Relaxed structures: Ga2AlN3

One point defect at a time was put into Ga2AlN3: N vacancy (next to 2 Al and 2 Ga); Al vacancy; Ga-on-Al antisite. The perfect cell has 30 atoms. Its lattice was held, and the atoms relaxed.

A neutral N vacancy (next to 2 Al and 2 Ga) in Ga2AlN3 (Imm2), 30-atom cell, spin-polarized, relaxed in PBEsol (Quantum ESPRESSO):
29
Lattice="-4.7322 -4.7309 -2.2275 -4.7322 4.7309 -2.2275 6.3096 0 -4.4549" pbc="T T T"
Ga -1.576 -1.556 -6.694
Ga -1.576 1.556 -6.694
N -1.568 -3.194 -5.618
N 1.561 -3.201 -5.614
N -1.568 3.194 -5.618
N 1.561 3.201 -5.614
N -7.892 0 -5.543
N -4.728 0 -5.52
N -1.581 0 -5.514
N 1.581 0 -5.521
Ga -0.006 -3.159 -4.451
Ga -3.154 -3.149 -4.461
Al -6.309 0 -4.478
Al -0.008 0 -4.45
Al 3.144 0 -4.486
Ga -3.154 3.149 -4.461
Ga -0.006 3.159 -4.451
Al -3.148 0 -4.447
N -6.311 -1.495 -3.359
N -3.135 -1.54 -3.355
N -0.01 -1.542 -3.36
N -6.311 1.495 -3.359
N -3.135 1.54 -3.355
N -0.01 1.542 -3.36
Ga -4.73 -1.57 -2.238
Ga -4.73 1.57 -2.238
Ga -1.573 -1.543 -2.13
Ga -1.573 1.543 -2.13
Al 0.005 0 -0.04

A neutral Al vacancy in Ga2AlN3 (Imm2), 30-atom cell, spin-polarized, relaxed in PBEsol (Quantum ESPRESSO):
29
Lattice="-4.7322 -4.7309 -2.2275 -4.7322 4.7309 -2.2275 6.3096 0 -4.4549" pbc="T T T"
Ga -1.555 -1.554 -6.679
Ga -1.555 1.554 -6.679
N -1.574 -3.182 -5.59
N -7.701 0 -5.647
N -1.574 3.182 -5.59
N 1.583 -3.035 -5.481
N -4.718 0 -5.509
N -1.567 0 -5.511
N 1.558 0 -5.516
N 1.583 3.035 -5.481
Ga -0.011 -3.179 -4.451
Ga -3.174 -3.15 -4.458
Al -3.14 0 -4.459
Ga -3.174 3.15 -4.458
Ga -0.011 3.179 -4.451
Al -6.289 0 -4.438
Al -0.005 0 -4.449
Al 3.123 0 -4.432
N -6.301 -1.539 -3.365
N -3.158 -1.543 -3.38
N -0.011 -1.546 -3.363
N -6.301 1.539 -3.365
N -3.158 1.543 -3.38
N -0.011 1.546 -3.363
Ga -4.724 -1.572 -2.243
Ga -1.576 -1.586 -2.224
Ga -4.724 1.572 -2.243
Ga -1.576 1.586 -2.224
N -1.777 0 -1.191

A neutral Ga-on-Al antisite in Ga2AlN3 (Imm2), 30-atom cell, relaxed in PBEsol (Quantum ESPRESSO):
30
Lattice="-4.7322 -4.7309 -2.2275 -4.7322 4.7309 -2.2275 6.3096 0 -4.4549" pbc="T T T"
Ga -1.568 -1.573 -6.675
Ga -1.568 1.573 -6.675
N -1.571 -3.19 -5.594
N 1.579 -3.151 -5.567
N -1.571 3.19 -5.594
N 1.579 3.151 -5.567
N -7.848 0 -5.543
N -4.726 0 -5.515
N -1.576 0 -5.516
N 1.571 0 -5.513
Ga -3.153 -3.158 -4.462
Al -6.299 0 -4.458
Al -3.152 0 -4.461
Al -0.003 0 -4.456
Al 3.145 0 -4.455
Ga -3.153 3.158 -4.462
Ga -0.003 -3.158 -4.445
Ga -0.003 3.158 -4.445
N -6.309 -1.541 -3.369
N -3.159 -1.544 -3.373
N -0.004 -1.539 -3.363
N -6.309 1.541 -3.369
N -3.159 1.544 -3.373
N -0.004 1.539 -3.363
Ga -4.732 -1.562 -2.228
Ga -1.585 -1.574 -2.232
Ga -4.732 1.562 -2.228
Ga -1.585 1.574 -2.232
N -1.618 0 -1.087
Ga 0 0 -0.004
